Relaxed structures: TaSe2

Biaxial strain was applied to TaSe2 in the (0001) plane. Positive strain is tensile. The atoms and the rest of the lattice relaxed, so that the only stress is the imposed one.

TaSe2 (P-3m1), -4.5% biaxial strain in the (0001) plane, relaxed in PBE+D3(BJ) (GPAW):
{"group": "P-3m1", "cell": {"a": 3.284, "c": 6.302}, "sites": [["Se", "2d", "1/3", "2/3", 0.276], ["Ta", "1a", 0, 0, 0]]}

TaSe2 (P-3m1), -4.5% biaxial strain in the (0001) plane, other dimensions held, relaxed in PBE+D3(BJ) (GPAW):
{"group": "P-3m1", "cell": {"a": 3.284, "c": 6.127}, "sites": [["Se", "2d", "1/3", "2/3", 0.2823], ["Ta", "1a", 0, 0, 0]]}
